Relaxed structures: FeSe

The amount of As in FeSe was varied, by putting it in place of one Se atom in cells of 32, 16 and 8 atoms. In each cell the atoms and the lattice relaxed.

FeSe (P63/mmc), spin-polarized, relaxed in PBE (VASP):
{"group": "P6_3/mmc", "cell": {"a": 3.827, "c": 5.019}, "sites": [["Fe", "2a", 0, 0, 0], ["Se", "2c", "1/3", "2/3", 0.25]]}

As substituting for Se in FeSe (P63/mmc), 6.25% As, spin-polarized, relaxed in PBE (VASP):
{"group": "P-6m2", "cell": {"a": 7.649, "c": 10.019}, "sites": [["As", "1a", 0, 0, 0], ["Fe", "2i", "2/3", "1/3", 0.1255], ["Fe", "2i", "2/3", "1/3", 0.3747], ["Fe", "6n", 0.1663, 0.3325, 0.1226], ["Fe", "6n", 0.1667, 0.3334, 0.3755], ["Se", "1b", 0, 0, 0.5], ["Se", "2h", "1/3", "2/3", 0.2506], ["Se", "3j", 0.0009, 0.5005, 0], ["Se", "3k", 0.5001, 0.0001, 0.5], ["Se", "6n", 0.3305, 0.1653, 0.247]]}

As substituting for Se in FeSe (P63/mmc), 12.5% As, spin-polarized, relaxed in PBE (VASP):
{"group": "Fmm2", "cell": {"a": 7.627, "b": 10.002, "c": 13.182}, "sites": [["As", "4a", 0, 0, 0.5424], ["Fe", "8c", 0, 0.1227, 0.376], ["Fe", "8c", 0, 0.125, 0.8747], ["Fe", "16e", 0.2494, 0.1225, 0.6247], ["Se", "4a", 0, 0, 0.042], ["Se", "8b", 0.25, 0.25, 0.4595], ["Se", "8c", 0, 0.2461, 0.7068], ["Se", "8d", 0.2489, 0, 0.2915]]}

As substituting for Se in FeSe (P63/mmc), 25% As, spin-polarized, relaxed in PBE (VASP):
8
Lattice="3.7916 0 0 -1.8958 3.2836 0 0 0 10.0019" pbc="T T T"
Fe 0 0 0.001
Se 0 2.189 1.336
Fe 0 0 2.55
As 1.896 1.095 3.751
Fe 0 0 4.951
Se 0 2.189 6.166
Fe 0 0 7.5
Se 1.896 1.095 8.752
